PrVO4 (I41/amd)

The starting structure is Materials Project mp-19169.

VASP relaxed the atoms and the lattice in PBE+U, with PBE PAW potentials (O, V_pv, Pr_3), a 520 eV cutoff, Gaussian smearing of 0.05 eV, U = 3.25 eV on V d and 5×5×5 k-points along the computed cell's own vectors. r2SCAN was run once at that geometry, with no U, from the same starting spins. The spins are collinear and spin–orbit coupling is left out, so no moment has an orbital part. An atom's moment is the part within a sphere round it, so the atoms' moments needn't add up to the cell's.

Computing times, on virtual CPUs of a shared server
Method | k-points | Work | Runs | Total CPU time
PBE+U (VASP) | 5×5×5 | 1 cell of 12 atoms, relaxed | 5 | 76 min
r2SCAN (VASP) | 5×5×5 | 1 cell of 12 atoms, fixed geometry | 1 | 12 min
A total includes any relaxation, mostly from another method's geometry, and further runs for band edges, spin states, other properties or references, whose cells and meshes can differ.

The 4f electrons of Pr are frozen in the core, as in Pr³⁺, so no computed moment includes theirs. By Hund's rules the free ion has 3.2 μB, from spin and orbit together, and a crystal's field can lower that. The PBE+U formation energy is against the pure elements, each relaxed by the same method but with no U on V. It includes the fitted corrections of Wang et al. (2021) that the Materials Project uses: −0.687 eV for each O and −1.700 eV for each V. In a test on known compounds, such values lay typically 0.05 eV per atom from measured enthalpies, and over 0.18 in one case of ten. It doesn't show whether the crystal is stable against other compounds.

The crystal is tetragonal, I41/amd (No. 141, origin choice 1), with a = 7.484 Å, c = 6.537 Å. These and the sites are of the conventional cell, and the computed one has 12 atoms.

Element | Site | Position | Spin moment in PBE+U, without the 4f electrons of Pr (μB) | Spin moment in r2SCAN, without the 4f electrons of Pr (μB)
O | 16h | 0.3207, 0, 0.0797 | 0.00 | 0.00
V | 4b | 0, 0, 1/2 | 0.00 | 0.00
Pr | 4a | 0, 0, 0 | 0.00 | 0.00

Net spin moment of the 12-atom cell, without the 4f electrons of Pr: PBE+U gives 0.00 μB, r2SCAN gives 0.00 μB
Formation energy: PBE+U gives −3.171 eV/atom
Volume: PBE+U gives 15.26 Å³ per atom

In PBE+U the state given has no atom with a moment of 0.1 μB or more, and a gap at the computed k-points. Its spins started with sizes of 3 μB on V. The crystal was first relaxed from a start with parallel spins, and two other patterns of signs were then tried at that geometry. Both ended with much the same moments as the first. An order that wasn't tried may lie lower. The relaxation kept the symmetry of the atoms and their starting spins. Any distortions of under 0.02 Å were then averaged out.

The measured lattice constant a is 7.3631 Å (quoted by Errandonea et al., 2018), while PBE+U gives 7.484 Å. The measured lattice constant c is 6.465 Å (quoted by Errandonea et al., 2018), while PBE+U gives 6.537 Å.